Sb3GaAlN5 (R3m)

Sb3GaAlN5 was modelled from In3GaAlN5 (R3m; itself made from InN by substitution) by replacing In by Sb.

The geometry is from r2SCAN (our DFT code, 500 eV cutoff) under symmetry constraints. Values from the hybrid HSE06 (our DFT code) and PBEsol (our DFT code) follow a separate relaxation.

Computing times, on virtual CPUs of a shared Intel Xeon server
Method | k-points | One run
r2SCAN (our DFT code) | 11×11×11 | 2.8 min on 4 CPUs
PBEsol (our DFT code) | 11×11×11 | 4 min on 2 CPUs
SCAN+rVV10 (VASP) | 11×11×11 | not given
HSE06 (our DFT code) | 10×10×10 | 3 min on 16 CPUs
One run is the wall time to compute the 10-atom cell from scratch, at fixed geometry with those k-points, plus any analysis of its bands, orbitals and charges, which differs between methods.

The cell's proportions changed by 23% as it relaxed. A machine-learned potential finds that this structure, once disturbed, distorts and gains at least 169 meV per atom. HSE06 tends to make a metal's bands too wide and its moments too large, so a GGA is often nearer to measurement. The density of states is a broadened average over interpolated bands, and can be 20% or more from the value at the Fermi level itself.

Formation energy (eV/atom): r2SCAN gives 0.119, HSE06 gives 0.247, PBEsol gives 0.092
Volume per atom (Å³): r2SCAN gives 14.96, HSE06 gives 15.07, PBEsol gives 14.66
Density of states at E_F (states/eV per atom): r2SCAN gives 0.26, HSE06 gives 0.20, PBEsol gives 0.29
Highest phonon at Γ (cm⁻¹): r2SCAN gives 704, PBEsol gives 687

It has no band gap in r2SCAN. It has none in HSE06 either. In VASP, PBEsol gives a formation energy of 0.041 eV/atom (while in our DFT code it gives 0.092 eV/atom).

At 0 K, r2SCAN finds a vibration that is very soft or unstable. In r2SCAN it is unstable against its elements.

The crystal is trigonal (R3m). Its primitive cell in POSCAR format:
Sb3GaAlN5
1.0
-1.6102 2.7889 0
1.6102 2.7889 0
-1.6102 -0.9296 -16.6552
N Al Ga Sb
5 1 1 3
Direct
0.953 0.094 0.1411
0.5713 0.8575 0.2862
0.1428 0.7144 0.5716
0.7494 0.5012 0.7518
0.3382 0.3237 0.9855
0.6099 0.7801 0.1702
0.9938 0.0124 0.0186
0.2147 0.5707 0.356
0.79 0.42 0.6301
0.387 0.226 0.839